Relaxed structures: Ti4SnSiC2

A uniaxial stress strained Ti4SnSiC2 along [11-20]. Positive strain is tensile. Indices refer to the conventional cell of the ordered crystal (P-6m2). The atoms and the rest of the lattice relaxed, so that the only stress is the imposed one.

Ti4SnSiC2 (P-6m2), relaxed in r2SCAN+D3(BJ)-ATM:
{"group": "P-6m2", "cell": {"a": 3.1, "c": 13.193}, "sites": [["C", "2h", "1/3", "2/3", 0.2611], ["Si", "1b", 0, 0, 0.5], ["Sn", "1e", "2/3", "1/3", 0], ["Ti", "2g", 0, 0, 0.1763], ["Ti", "2i", "2/3", "1/3", 0.3497]]}

Ti4SnSiC2 (P-6m2), relaxed in HSE06:
{"group": "P-6m2", "cell": {"a": 3.092, "c": 13.192}, "sites": [["C", "2h", "1/3", "2/3", 0.2609], ["Si", "1b", 0, 0, 0.5], ["Sn", "1e", "2/3", "1/3", 0], ["Ti", "2g", 0, 0, 0.1764], ["Ti", "2i", "2/3", "1/3", 0.3484]]}

Ti4SnSiC2 (P-6m2), -1% uniaxial strain along [11-20], relaxed in r2SCAN:
{"group": "Amm2", "cell": {"a": 13.268, "b": 3.08, "c": 5.4}, "sites": [["C", "4c", 0.2611, 0, 0.3333], ["Si", "2b", 0.5, 0, 0.6684], ["Sn", "2a", 0, 0, 0.9983], ["Ti", "4c", 0.1765, 0, 0.6664], ["Ti", "4c", 0.3495, 0, 0.0002]]}

Ti4SnSiC2 (P-6m2), -1% uniaxial strain along [11-20], relaxed in PBEsol:
{"group": "Amm2", "cell": {"a": 13.211, "b": 3.052, "c": 5.351}, "sites": [["C", "4c", 0.261, 0, 0.3333], ["Si", "2b", 0.5, 0, 0.6687], ["Sn", "2a", 0, 0, 0.9981], ["Ti", "4c", 0.1761, 0, 0.6662], ["Ti", "4c", 0.3492, 0, 0.0004]]}

Ti4SnSiC2 (P-6m2), -1% uniaxial strain along [11-20], relaxed in r2SCAN+D3(BJ)-ATM:
{"group": "Amm2", "cell": {"a": 13.225, "b": 3.069, "c": 5.38}, "sites": [["C", "4c", 0.2611, 0, 0.3333], ["Si", "2b", 0.5, 0, 0.6685], ["Sn", "2a", 0, 0, 0.9982], ["Ti", "4c", 0.1762, 0, 0.6664], ["Ti", "4c", 0.3497, 0, 0.0002]]}

Ti4SnSiC2 (P-6m2), -1% uniaxial strain along [11-20], relaxed in HSE06:
{"group": "Amm2", "cell": {"a": 13.224, "b": 3.061, "c": 5.363}, "sites": [["C", "4c", 0.2609, 0, 0.3333], ["Si", "2b", 0.5, 0, 0.6681], ["Sn", "2a", 0, 0, 0.9986], ["Ti", "4c", 0.1763, 0, 0.6665], ["Ti", "4c", 0.3485, 0, 0.0002]]}

Ti4SnSiC2 (P-6m2), -0.5% uniaxial strain along [11-20], relaxed in r2SCAN:
{"group": "Amm2", "cell": {"a": 13.252, "b": 3.096, "c": 5.395}, "sites": [["C", "4c", 0.2611, 0, 0.3333], ["Si", "2b", 0.5, 0, 0.6675], ["Sn", "2a", 0, 0, 0.9992], ["Ti", "4c", 0.1766, 0, 0.6666], ["Ti", "4c", 0.3495, 0, 0.0001]]}

Ti4SnSiC2 (P-6m2), -0.5% uniaxial strain along [11-20], relaxed in PBEsol:
{"group": "Amm2", "cell": {"a": 13.194, "b": 3.068, "c": 5.346}, "sites": [["C", "4c", 0.261, 0, "1/3"], ["Si", "2b", 0.5, 0, 0.6677], ["Sn", "2a", 0, 0, 0.999], ["Ti", "4c", 0.1762, 0, 0.6665], ["Ti", "4c", 0.3492, 0, 0.0002]]}

Ti4SnSiC2 (P-6m2), -0.5% uniaxial strain along [11-20], relaxed in r2SCAN+D3(BJ)-ATM:
{"group": "Amm2", "cell": {"a": 13.209, "b": 3.084, "c": 5.374}, "sites": [["C", "4c", 0.2611, 0, 0.3333], ["Si", "2b", 0.5, 0, 0.6676], ["Sn", "2a", 0, 0, 0.9991], ["Ti", "4c", 0.1762, 0, 0.6665], ["Ti", "4c", 0.3497, 0, 0.0001]]}

Ti4SnSiC2 (P-6m2), -0.5% uniaxial strain along [11-20], relaxed in HSE06:
{"group": "Amm2", "cell": {"a": 13.208, "b": 3.076, "c": 5.359}, "sites": [["C", "4c", 0.2609, 0, 0.3333], ["Si", "2b", 0.5, 0, 0.6674], ["Sn", "2a", 0, 0, 0.9993], ["Ti", "4c", 0.1764, 0, 0.6666], ["Ti", "4c", 0.3484, 0, 0.0001]]}

Ti4SnSiC2 (P-6m2), +0.5% uniaxial strain along [11-20], relaxed in r2SCAN:
{"group": "Amm2", "cell": {"a": 13.222, "b": 3.127, "c": 5.383}, "sites": [["C", "4c", 0.2611, 0, 0.6667], ["Si", "2b", 0.5, 0, 0.3342], ["Sn", "2a", 0, 0, 0.9992], ["Ti", "4c", 0.1767, 0, 0.3332], ["Ti", "4c", 0.3494, 0, 0.0001]]}

Ti4SnSiC2 (P-6m2), +0.5% uniaxial strain along [11-20], relaxed in PBEsol:
{"group": "Amm2", "cell": {"a": 13.161, "b": 3.098, "c": 5.334}, "sites": [["C", "4c", 0.261, 0, 0.6667], ["Si", "2b", 0.5, 0, 0.3344], ["Sn", "2a", 0, 0, 0.9991], ["Ti", "4c", 0.1763, 0, 0.3331], ["Ti", "4c", 0.3491, 0, 0.0002]]}

Ti4SnSiC2 (P-6m2), +0.5% uniaxial strain along [11-20], relaxed in r2SCAN+D3(BJ)-ATM:
{"group": "Amm2", "cell": {"a": 13.178, "b": 3.115, "c": 5.363}, "sites": [["C", "4c", 0.2611, 0, 0.6667], ["Si", "2b", 0.5, 0, 0.3342], ["Sn", "2a", 0, 0, 0.9991], ["Ti", "4c", 0.1764, 0, 0.3332], ["Ti", "4c", 0.3497, 0, 0.0001]]}

Ti4SnSiC2 (P-6m2), +0.5% uniaxial strain along [11-20], relaxed in HSE06:
{"group": "Amm2", "cell": {"a": 13.178, "b": 3.107, "c": 5.35}, "sites": [["C", "4c", 0.2609, 0, 0.6667], ["Si", "2b", 0.5, 0, 0.334], ["Sn", "2a", 0, 0, 0.9993], ["Ti", "4c", 0.1765, 0, 0.3333], ["Ti", "4c", 0.3483, 0, 0.0001]]}

Ti4SnSiC2 (P-6m2), +1% uniaxial strain along [11-20], relaxed in r2SCAN:
{"group": "Amm2", "cell": {"a": 13.208, "b": 3.142, "c": 5.377}, "sites": [["C", "4c", 0.2612, 0, 0.6667], ["Si", "2b", 0.5, 0, 0.335], ["Sn", "2a", 0, 0, 0.9984], ["Ti", "4c", 0.1768, 0, 0.3331], ["Ti", "4c", 0.3494, 0, 0.0002]]}

Ti4SnSiC2 (P-6m2), +1% uniaxial strain along [11-20], relaxed in PBEsol:
{"group": "Amm2", "cell": {"a": 13.146, "b": 3.114, "c": 5.328}, "sites": [["C", "4c", 0.261, 0, 0.6667], ["Si", "2b", 0.5, 0, 0.3354], ["Sn", "2a", 0, 0, 0.9981], ["Ti", "4c", 0.1764, 0, 0.3329], ["Ti", "4c", 0.3491, 0, 0.0003]]}

Ti4SnSiC2 (P-6m2), +1% uniaxial strain along [11-20], relaxed in r2SCAN+D3(BJ)-ATM:
{"group": "Amm2", "cell": {"a": 13.164, "b": 3.131, "c": 5.357}, "sites": [["C", "4c", 0.2611, 0, 0.6667], ["Si", "2b", 0.5, 0, 0.3351], ["Sn", "2a", 0, 0, 0.9983], ["Ti", "4c", 0.1764, 0, 0.3331], ["Ti", "4c", 0.3497, 0, 0.0002]]}

Ti4SnSiC2 (P-6m2), +1% uniaxial strain along [11-20], relaxed in HSE06:
{"group": "Amm2", "cell": {"a": 13.163, "b": 3.122, "c": 5.346}, "sites": [["C", "4c", 0.2609, 0, 0.6667], ["Si", "2b", 0.5, 0, 0.3348], ["Sn", "2a", 0, 0, 0.9986], ["Ti", "4c", 0.1765, 0, 0.3332], ["Ti", "4c", 0.3483, 0, 0.0001]]}

Ti4SnSiC2 (P-6m2), +1% uniaxial strain along [11-20], other dimensions held, relaxed in r2SCAN:
{"group": "Amm2", "cell": {"a": 13.237, "b": 3.142, "c": 5.389}, "sites": [["C", "4c", 0.2612, 0, 0.6667], ["Si", "2b", 0.5, 0, 0.3347], ["Sn", "2a", 0, 0, 0.9987], ["Ti", "4c", 0.1769, 0, 0.3332], ["Ti", "4c", 0.3493, 0, 0.0001]]}

Ti4SnSiC2 (P-6m2), +1% uniaxial strain along [11-20], other dimensions held, relaxed in PBEsol:
{"group": "Amm2", "cell": {"a": 13.177, "b": 3.114, "c": 5.34}, "sites": [["C", "4c", 0.2611, 0, 0.6667], ["Si", "2b", 0.5, 0, 0.335], ["Sn", "2a", 0, 0, 0.9985], ["Ti", "4c", 0.1766, 0, 0.333], ["Ti", "4c", 0.349, 0, 0.0003]]}

Ti4SnSiC2 (P-6m2), +1% uniaxial strain along [11-20], other dimensions held, relaxed in r2SCAN+D3(BJ)-ATM:
{"group": "Amm2", "cell": {"a": 13.194, "b": 3.131, "c": 5.369}, "sites": [["C", "4c", 0.2612, 0, 0.6667], ["Si", "2b", 0.5, 0, 0.3348], ["Sn", "2a", 0, 0, 0.9986], ["Ti", "4c", 0.1766, 0, 0.3331], ["Ti", "4c", 0.3496, 0, 0.0001]]}

Ti4SnSiC2 (P-6m2), +1% uniaxial strain along [11-20], other dimensions held, relaxed in HSE06:
{"group": "Amm2", "cell": {"a": 13.192, "b": 3.122, "c": 5.355}, "sites": [["C", "4c", 0.2609, 0, 0.6667], ["Si", "2b", 0.5, 0, 0.3345], ["Sn", "2a", 0, 0, 0.9988], ["Ti", "4c", 0.1767, 0, 0.3332], ["Ti", "4c", 0.3482, 0, 0.0001]]}
